Computed properties of In8As3Sb5 (P-1)

The starting structure is that of InSb (Fm-3m), with 3/8 of the Sb replaced by As in one ordered arrangement.

The geometry is from PBEsol (our DFT code, 420 eV cutoff) under symmetry constraints. Single-point runs followed with the hybrid HISS+SOC (our DFT code) and MVS (VASP). Values from the machine-learned potential PET-OMAD-S follow a separate relaxation.

Computing times, on virtual CPUs of a shared AMD EPYC server
Method | k-points | One run
PBEsol (our DFT code) | 8×4×3 | 91 s on 2 CPUs
MVS (VASP) | 8×4×3 | not given
r2SCAN (our DFT code) | 8×4×3 | 86 s on 2 CPUs
HISS+SOC (our DFT code) | 8×4×3 | 9.5 min on 16 CPUs
HSE06 (our DFT code) | 8×4×3 | 1.8 min on 12 CPUs
PET-OMAD-S | n/a | under 1 s on 1 CPU
One run is the wall time to compute the 16-atom cell from scratch, at fixed geometry with those k-points, plus any analysis of its bands, orbitals and charges, which differs between methods.

HISS+SOC tends to make a metal's bands too wide and its moments too large, so a GGA is often nearer to measurement. HISS is a doubly range-separated hybrid on PBE, with exact exchange only at middle range. MVS is the meta-GGA “made very simple”, a forerunner of SCAN. The density of states is a broadened average over interpolated bands, and can be 20% or more from the value at the Fermi level itself.

Property | Method and value
Formation energy (eV/atom) | PBEsol gives −0.010, PET-OMAD-S gives −0.015
Bulk modulus (GPa) | PBEsol gives 59, PET-OMAD-S gives 55
Density of states within 0.4 eV of E_F (states/eV per atom) | PBEsol gives 0.54, HISS+SOC gives 0.42, MVS gives 0.43
Shear modulus (GPa) | PBEsol gives 17, PET-OMAD-S gives 19

At 0 K, PBEsol finds no imaginary vibration at the zone centre.

Triclinic, P-1 (No. 2), with a = 4.125 Å, b = 9.322 Å, c = 11.081 Å, α = 86.9°, β = 79.5°, γ = 77.8°
As 1g (0, 1/2, 1/2), 2i (0.130, 0.615, 0.1378)
In 2i (0.561, 0.557, 0.3228), 2i (0.181, 0.205, 0.4253), 2i (0.051, 0.082, 0.8117), 2i (0.314, 0.333, 0.0314)
Sb 2i (0.754, 0.250, 0.2302), 2i (0.624, 0.127, 0.6166), 1d (1/2, 0, 0)